Relaxed structures: Pt2Pd8Sn

Films of Pt2Pd8Sn with (001) faces were cut to different thicknesses. Each has the bulk's composition, and bare surfaces. Indices refer to the conventional cell of the ordered crystal (C2/m). The in-plane lattice was held at the bulk's, and all atoms relaxed.

Pt2Pd8Sn (C2/m), relaxed in PBEsol:
{"group": "C2/m", "cell": {"a": 14.114, "b": 3.929, "c": 6.151, "beta": 104.87}, "sites": [["Pd", "4i", 0.0462, 0.5, 0.7262], ["Pd", "4i", 0.0913, 0, 0.4538], ["Pd", "4i", 0.1368, 0.5, 0.1819], ["Pd", "4i", 0.1829, 0, 0.9086], ["Pt", "4i", 0.2261, 0.5, 0.6334], ["Sn", "2a", 0, 0, 0]]}

Pt2Pd8Sn (C2/m), relaxed in r2SCAN+rVV10:
{"group": "C2/m", "cell": {"a": 14.163, "b": 3.943, "c": 6.154, "beta": 104.64}, "sites": [["Pd", "4i", 0.0461, 0.5, 0.7265], ["Pd", "4i", 0.091, 0, 0.4526], ["Pd", "4i", 0.1364, 0.5, 0.1807], ["Pd", "4i", 0.1827, 0, 0.908], ["Pt", "4i", 0.2261, 0.5, 0.6329], ["Sn", "2a", 0, 0, 0]]}

The (001) surface of Pt2Pd8Sn (C2/m), 5.9 Å film, relaxed in r2SCAN:
11
Lattice="7.3849 0.001 0 -1.0616 3.8138 0 0 0 18.3964" pbc="T T F"
Pd 2.237 0.623 6.658
Pt 4.789 1.333 7.192
Pd 0.024 2.061 7.458
Pd 2.704 2.807 8.172
Pd 5.325 3.537 8.542
Sn 1.532 0.426 9.198
Pd 4.063 1.131 9.854
Pd 6.684 1.86 10.224
Pd 1.978 2.605 10.938
Pt 4.599 3.335 11.204
Pd 0.827 0.23 11.739

The (001) surface of Pt2Pd8Sn (C2/m), 5.9 Å film, relaxed in PBEsol:
11
Lattice="7.3256 -0.0001 0 -1.0536 3.7851 0 0 0 18.3964" pbc="T T F"
Pd 2.199 0.612 6.665
Pt 4.733 1.317 7.2
Pd 0.005 2.041 7.472
Pd 2.672 2.783 8.161
Pd 5.267 3.505 8.556
Sn 1.52 0.423 9.198
Pd 4.045 1.126 9.841
Pd 6.64 1.848 10.235
Pd 1.981 2.591 10.924
Pt 4.578 3.314 11.196
Pd 0.841 0.234 11.731

The (001) surface of Pt2Pd8Sn (C2/m), 5.9 Å film, relaxed in r2SCAN+rVV10:
11
Lattice="7.3512 0.0001 0 -1.0572 3.798 0 0 0 18.3964" pbc="T T F"
Pd 2.219 0.618 6.657
Pt 4.761 1.325 7.188
Pd 0.014 2.05 7.456
Pd 2.68 2.792 8.181
Pd 5.291 3.519 8.548
Sn 1.525 0.425 9.198
Pd 4.054 1.128 9.849
Pd 6.665 1.855 10.216
Pd 1.979 2.597 10.941
Pt 4.583 3.322 11.209
Pd 0.831 0.231 11.739

The (001) surface of Pt2Pd8Sn (C2/m), 11.9 Å film, relaxed in r2SCAN:
22
Lattice="7.3849 0.001 0 -1.0616 3.8138 0 0 0 24.3417" pbc="T T F"
Pd 2.236 0.622 6.573
Pt 4.792 1.334 7.178
Pd 0.018 2.06 7.462
Pd 2.705 2.807 8.086
Pd 5.317 3.535 8.601
Sn 1.57 0.437 9.126
Pd 4.196 1.168 9.796
Pd 6.808 1.895 10.23
Pd 2.051 2.626 10.814
Pt 4.673 3.355 11.393
Pd 0.983 0.273 11.86
Pd 3.614 1.006 12.481
Pt 6.247 1.739 12.949
Pd 1.484 2.468 13.528
Pd 4.111 3.199 14.112
Pd 0.401 0.112 14.546
Sn 3.027 0.842 15.215
Pd 5.602 1.559 15.741
Pd 0.83 2.286 16.255
Pd 3.517 3.034 16.88
Pt 6.127 3.76 17.164
Pd 2.36 0.657 17.768

The (001) surface of Pt2Pd8Sn (C2/m), 11.9 Å film, relaxed in PBEsol:
22
Lattice="7.3256 -0.0001 0 -1.0536 3.7851 0 0 0 24.3417" pbc="T T F"
Pd 2.169 0.604 6.611
Pt 4.712 1.312 7.197
Pd -0.027 2.032 7.493
Pd 2.648 2.776 8.098
Pd 5.234 3.496 8.626
Sn 1.529 0.426 9.156
Pd 4.145 1.154 9.798
Pd 6.735 1.875 10.252
Pd 2.029 2.604 10.824
Pt 4.628 3.327 11.392
Pd 0.971 0.27 11.874
Pd 3.588 0.999 12.468
Pt 6.203 1.727 12.95
Pd 1.477 2.45 13.518
Pd 4.097 3.179 14.089
Pd 0.415 0.115 14.544
Sn 3.03 0.843 15.185
Pd 5.598 1.558 15.716
Pd 0.858 2.278 16.244
Pd 3.533 3.023 16.848
Pt 6.119 3.742 17.145
Pd 2.391 0.665 17.731

The (001) surface of Pt2Pd8Sn (C2/m), 11.9 Å film, relaxed in r2SCAN+rVV10:
22
Lattice="7.3512 0.0001 0 -1.0572 3.798 0 0 0 24.3417" pbc="T T F"
Pd 2.213 0.616 6.586
Pt 4.761 1.325 7.186
Pd 0.006 2.048 7.476
Pd 2.681 2.792 8.104
Pd 5.282 3.516 8.617
Sn 1.558 0.434 9.138
Pd 4.174 1.162 9.802
Pd 6.775 1.886 10.238
Pd 2.041 2.614 10.822
Pt 4.65 3.34 11.394
Pd 0.978 0.272 11.863
Pd 3.597 1.001 12.479
Pt 6.219 1.731 12.948
Pd 1.477 2.457 13.52
Pd 4.094 3.186 14.103
Pd 0.402 0.112 14.54
Sn 3.018 0.84 15.203
Pd 5.587 1.555 15.725
Pd 0.838 2.279 16.238
Pd 3.512 3.024 16.866
Pt 6.108 3.746 17.155
Pd 2.362 0.658 17.756

The (001) surface of Pt2Pd8Sn (C2/m), 17.8 Å film, relaxed in r2SCAN:
33
Lattice="7.3849 0.001 0 -1.0616 3.8138 0 0 0 30.287" pbc="T T F"
Pd 2.215 0.617 6.563
Pt 4.782 1.331 7.155
Pd 0.005 2.056 7.448
Pd 2.696 2.805 8.058
Pd 5.309 3.532 8.582
Sn 1.556 0.433 9.121
Pd 4.188 1.166 9.763
Pd 6.796 1.892 10.22
Pd 2.043 2.623 10.79
Pt 4.665 3.353 11.374
Pd 0.969 0.27 11.848
Pd 3.606 1.004 12.439
Pt 6.249 1.74 12.945
Pd 1.473 2.465 13.503
Pd 4.113 3.2 14.073
Pd 0.411 0.114 14.584
Sn 3.064 0.853 15.144
Pd 5.718 1.592 15.703
Pd 0.954 2.32 16.214
Pd 3.594 3.055 16.784
Pt 6.203 3.781 17.342
Pd 2.523 0.702 17.848
Pd 5.159 1.436 18.439
Pt 0.402 2.167 18.913
Pd 3.024 2.896 19.497
Pd 5.655 3.629 20.067
Pd 1.94 0.54 20.524
Sn 4.573 1.273 21.166
Pd -0.242 1.987 21.705
Pd 2.371 2.715 22.229
Pd 5.062 3.464 22.839
Pt 1.347 0.375 23.132
Pd 3.913 1.089 23.724

The (001) surface of Pt2Pd8Sn (C2/m), 17.8 Å film, relaxed in PBEsol:
33
Lattice="7.3256 -0.0001 0 -1.0536 3.7851 0 0 0 30.287" pbc="T T F"
Pd 2.142 0.596 6.619
Pt 4.693 1.306 7.193
Pd -0.048 2.026 7.496
Pd 2.629 2.771 8.092
Pd 5.217 3.491 8.623
Sn 1.508 0.42 9.167
Pd 4.128 1.149 9.786
Pd 6.714 1.869 10.258
Pd 2.01 2.599 10.822
Pt 4.61 3.322 11.388
Pd 0.947 0.264 11.881
Pd 3.569 0.993 12.449
Pt 6.191 1.723 12.96
Pd 1.453 2.444 13.514
Pd 4.083 3.176 14.069
Pd 0.405 0.113 14.594
Sn 3.04 0.846 15.144
Pd 5.674 1.579 15.693
Pd 0.943 2.302 16.218
Pd 3.572 3.034 16.773
Pt 6.16 3.754 17.327
Pd 2.51 0.699 17.838
Pd 5.132 1.428 18.406
Pt 0.416 2.155 18.899
Pd 3.016 2.879 19.465
Pd 5.637 3.608 20.029
Pd 1.951 0.543 20.501
Sn 4.571 1.272 21.12
Pd -0.191 1.986 21.664
Pd 2.396 2.706 22.195
Pd 5.074 3.451 22.791
Pt 1.386 0.386 23.094
Pd 3.937 1.096 23.668

The (001) surface of Pt2Pd8Sn (C2/m), 17.8 Å film, relaxed in r2SCAN+rVV10:
33
Lattice="7.3512 0.0001 0 -1.0572 3.798 0 0 0 30.287" pbc="T T F"
Pd 2.198 0.612 6.59
Pt 4.755 1.324 7.179
Pd -0.001 2.046 7.477
Pd 2.676 2.791 8.091
Pd 5.279 3.516 8.612
Sn 1.549 0.431 9.147
Pd 4.171 1.161 9.783
Pd 6.768 1.884 10.241
Pd 2.037 2.613 10.813
Pt 4.646 3.339 11.388
Pd 0.969 0.27 11.865
Pd 3.592 1 12.451
Pt 6.224 1.732 12.955
Pd 1.469 2.455 13.511
Pd 4.098 3.187 14.076
Pd 0.41 0.114 14.588
Sn 3.05 0.849 15.144
Pd 5.69 1.584 15.699
Pd 0.945 2.309 16.211
Pd 3.574 3.041 16.776
Pt 6.171 3.764 17.332
Pd 2.508 0.698 17.836
Pd 5.132 1.428 18.422
Pt 0.397 2.157 18.899
Pd 3.006 2.883 19.474
Pd 5.626 3.612 20.046
Pd 1.93 0.537 20.504
Sn 4.551 1.267 21.14
Pd -0.236 1.98 21.676
Pd 2.367 2.705 22.196
Pd 5.044 3.45 22.81
Pt 1.345 0.374 23.108
Pd 3.902 1.086 23.697
